Relaxed structures: VNi2

One point defect at a time was put into VNi2: V vacancy; Ni vacancy; V-on-Ni antisite. The perfect cell has 27 atoms. Its lattice was held, and the atoms relaxed.

A neutral V vacancy in VNi2 (Immm), 27-atom cell, relaxed in r2SCAN:
{"group": "Immm", "cell": {"a": 7.508, "b": 7.537, "c": 10.593}, "sites": [["Ni", "4g", 0, 0.3299, 0], ["Ni", "8l", 0, 0.3347, 0.3415], ["Ni", "8n", 0.1729, 0.1679, 0.5], ["Ni", "16o", 0.1628, 0.1679, 0.168], ["V", "4e", 0.1934, 0.5, 0.5], ["V", "4i", 0, 0, 0.3379], ["V", "8m", 0.1642, 0.5, 0.1698]]}

A neutral V vacancy in VNi2 (Immm), 27-atom cell, relaxed in PBEsol:
{"group": "Immm", "cell": {"a": 7.486, "b": 7.507, "c": 10.559}, "sites": [["Ni", "4g", 0, 0.3306, 0], ["Ni", "8l", 0, 0.3349, 0.3409], ["Ni", "8n", 0.1721, 0.1677, 0.5], ["Ni", "16o", 0.1631, 0.1677, 0.1679], ["V", "4e", 0.1934, 0.5, 0.5], ["V", "4i", 0, 0, 0.3375], ["V", "8m", 0.1645, 0.5, 0.1696]]}

A neutral Ni vacancy in VNi2 (Immm), 27-atom cell, relaxed in r2SCAN:
{"group": "Imm2", "cell": {"a": 7.508, "b": 10.593, "c": 7.537}, "sites": [["Ni", "2a", 0, 0, 0.6704], ["Ni", "4c", 0.1667, 0.5, 0.8308], ["Ni", "4c", 0.1672, 0.5, 0.1662], ["Ni", "4d", 0, 0.3311, 0.667], ["Ni", "4d", 0, 0.3327, 0.331], ["Ni", "8e", 0.1667, 0.1652, 0.1703], ["Ni", "8e", 0.1669, 0.1659, 0.8324], ["V", "2a", 0, 0, 0.0078], ["V", "4c", 0.1662, 0.5, 0.5006], ["V", "4d", 0, 0.3326, 0.0002], ["V", "8e", 0.1657, 0.1637, 0.4968]]}

A neutral Ni vacancy in VNi2 (Immm), 27-atom cell, relaxed in PBEsol:
{"group": "Imm2", "cell": {"a": 7.486, "b": 10.559, "c": 7.507}, "sites": [["Ni", "2a", 0, 0, 0.6703], ["Ni", "4c", 0.167, 0.5, 0.831], ["Ni", "4c", 0.1671, 0.5, 0.1661], ["Ni", "4d", 0, 0.3314, 0.6669], ["Ni", "4d", 0, 0.3327, 0.3314], ["Ni", "8e", 0.1667, 0.1654, 0.1698], ["Ni", "8e", 0.1668, 0.166, 0.8327], ["V", "2a", 0, 0, 0.0076], ["V", "4c", 0.1663, 0.5, 0.5003], ["V", "4d", 0, 0.3328, 0.0002], ["V", "8e", 0.1656, 0.1639, 0.4971]]}

A neutral V-on-Ni antisite in VNi2 (Immm), 27-atom cell, relaxed in r2SCAN:
{"group": "Imm2", "cell": {"a": 7.508, "b": 10.593, "c": 7.537}, "sites": [["Ni", "2a", 0, 0, 0.6688], ["Ni", "4c", 0.1663, 0.5, 0.1696], ["Ni", "4c", 0.1712, 0.5, 0.8359], ["Ni", "4d", 0, 0.3325, 0.333], ["Ni", "4d", 0, 0.3367, 0.6703], ["Ni", "8e", 0.1652, 0.164, 0.1671], ["Ni", "8e", 0.1675, 0.1696, 0.8313], ["V", "2a", 0, 0, 0.3183], ["V", "2a", 0, 0, 0.9797], ["V", "4c", 0.1688, 0.5, 0.4997], ["V", "4d", 0, 0.3342, 0.0015], ["V", "8e", 0.1655, 0.1693, 0.5049]]}

A neutral V-on-Ni antisite in VNi2 (Immm), 27-atom cell, relaxed in PBEsol:
{"group": "Imm2", "cell": {"a": 7.486, "b": 10.559, "c": 7.507}, "sites": [["Ni", "2a", 0, 0, 0.6687], ["Ni", "4c", 0.1663, 0.5, 0.1691], ["Ni", "4c", 0.1709, 0.5, 0.8357], ["Ni", "4d", 0, 0.3325, 0.3333], ["Ni", "4d", 0, 0.3364, 0.67], ["Ni", "8e", 0.1655, 0.1643, 0.167], ["Ni", "8e", 0.1674, 0.1692, 0.8317], ["V", "2a", 0, 0, 0.3185], ["V", "2a", 0, 0, 0.9814], ["V", "4c", 0.1684, 0.5, 0.4997], ["V", "4d", 0, 0.3341, 0.0012], ["V", "8e", 0.1654, 0.169, 0.5047]]}
